Orthorhombic W2IrAg from first principles

W2IrAg was built from Ru2IrAg (Pmmm; itself made from Ir by substitution) by replacing Ru by W.

How was it computed?
Our DFT code relaxed the cell in r2SCAN, with our DFT code's soft PAW datasets, plane waves to 500 eV, Gaussian smearing of 0.1 eV. A copy was also relaxed with PBEsol (our DFT code).

Computing times, on virtual CPUs of a shared AMD EPYC server
Method | k-points | One run
r2SCAN (our DFT code) | 14×10×7 | 39 s on 1 CPU
PBEsol (our DFT code) | 14×10×7 | 41 s on 1 CPU
rSCAN (GPAW) | 14×10×7 | not given
HSE06 (our DFT code) | 11×8×6 | 38 s on 4 CPUs
One run is the wall time to compute the 4-atom cell from scratch, at fixed geometry with those k-points, plus any analysis of its bands, orbitals and charges, which differs between methods.

The plasma energy is the unscreened one, from the bands' slopes on the Fermi surface, which was sampled on a fine grid of its own, and not on the k-mesh. It is not the plasmon's energy, which is shifted by transitions between bands. Among metals that have been measured, Drude fits to optical data mostly come within 10% of such values for simple and noble metals. They are up to about 40% lower for transition metals and their compounds, and lower still for strongly correlated ones. The mean over directions is a root mean square. Spin-orbit coupling can matter with Ir and W: in tests on metals with 5d elements, it lowered the plasma energy by 5% typically and 17% at most. The resistivity is only the part that phonons cause in a perfect, ordered crystal, by the Boltzmann equation with harmonic phonons and no thermal expansion. In tests, half of 74 compounds measured 1.1 to 2 times r2SCAN's value, or 1.2 to 2.1 times PBEsol's, in part from their defects. A quarter measured more, carbides often several times as much, and a few about a third less than was computed. Spin-orbit coupling is left out, and can matter with Ir or W: in tests with Ta, W, Re, Ir and Pt, leaving it out put the resistivity 4 to 36% low. The mean over directions is the inverse of the mean conductivity, and is near a polycrystal's value.

Where are the atoms?
The crystal is orthorhombic (Pmmm). Its primitive cell in extended XYZ format, in Å:
4
Lattice="2.7416 0 0 0 4.1096 0 0 0 5.4751" pbc="T T T"
W 0 0 4.049
W 0 0 1.427
Ag 1.371 2.055 0
Ir 1.371 2.055 2.738

What does the calculation predict?
Property | Method and value
Formation energy (eV/atom) | r2SCAN gives 0.283, PBEsol gives 0.219
Volume per atom (Å³) | r2SCAN gives 15.42, PBEsol gives 15.20
Resistivity from phonons at 300 K (mean over directions), in μΩ cm | r2SCAN gives 18.9, PBEsol gives 17.1
Drude plasma energy (mean over directions), in eV | r2SCAN gives 5.56, PBEsol gives 5.55

It has no band gap in r2SCAN, and the states at the Fermi level are mainly W d. It has none in HSE06 either.

What is known of its stability?
At 0 K, r2SCAN finds no imaginary vibration in a supercell of 160 atoms. In r2SCAN it is unstable against its elements.